Computed properties of Cu3Ga2Sb (P4/mmm)

Cu3Ga2Sb was derived from Cu3In2Sb (Cmmm; itself made from In by substitution) by replacing In by Ga.

How was it computed?
VASP relaxed the cell in r2SCAN, with PBE PAW potentials (Cu, Ga_d, Sb), a 500 eV cutoff, Gaussian smearing of 0.1 eV. That geometry also served for the hybrid HSE06 (VASP) and RPA@r2SCAN (VASP). A copy was also relaxed with PBEsol (GPAW).

Computing times, on virtual CPUs of a shared AMD EPYC server
Method | k-points | One run
r2SCAN (VASP) | 12×12×3 | not given
r2SCAN (GPAW) | 12×12×3 | 2.2 min on 6 CPUs
PBEsol (GPAW) | 12×12×3 | 1.9 min on 2 CPUs
LAK (VASP) | 12×12×3 | not given
OFR2 (VASP) | 12×12×3 | not given
HSE06 (VASP) | 12×12×4 | not given
RPA@r2SCAN (VASP) | n/a | not given
One run is the wall time to compute the 6-atom cell from scratch, at fixed geometry with those k-points, plus any analysis of its bands, orbitals and charges, which differs between methods. HSE06 (VASP) takes its exact exchange from every second k-point along each axis. The RPA's time for a cell covers about twenty starts of its program, on the primitive cell and several k-meshes, which count as one run.

A machine-learned potential finds that this structure, once disturbed, distorts and gains at least 86 meV per atom. The RPA's numerical error is about 5 meV per atom in a crystal with a clear gap and 15 in one without, or at times three times that, so it doesn't resolve smaller differences. HSE06 tends to make a metal's bands too wide and its moments too large, so a GGA is often nearer to measurement. The density of states is a broadened average over interpolated bands, and can be 20% or more from the value at the Fermi level itself.

What does the calculation predict?
Formation energy (eV/atom): r2SCAN gives 0.168, PBEsol gives 0.098, RPA@r2SCAN gives 0.128
Volume per atom (Å³): r2SCAN gives 15.66, PBEsol gives 15.43
Density of states at E_F (states/eV per atom): r2SCAN gives 0.38, HSE06 gives 0.29, PBEsol gives 0.41

It has no band gap in r2SCAN. It has none in HSE06 either.

What is known of its stability?
At 0 K, the machine-learned potential PET-OMAD-S finds it unstable against strain. In r2SCAN it is unstable against its elements.

Where are the atoms?
The crystal is tetragonal (P4/mmm). Its primitive cell in fractional coordinates:
a, b, c = 3.11, 3.11, 9.712 Å; α, β, γ = 90°, 90°, 90°
Cu 0.5 0.5 0.7211
Cu 0.5 0.5 0.2789
Cu 0.5 0.5 0
Ga 0 0 0.8541
Ga 0 0 0.1459
Sb 0 0 0.5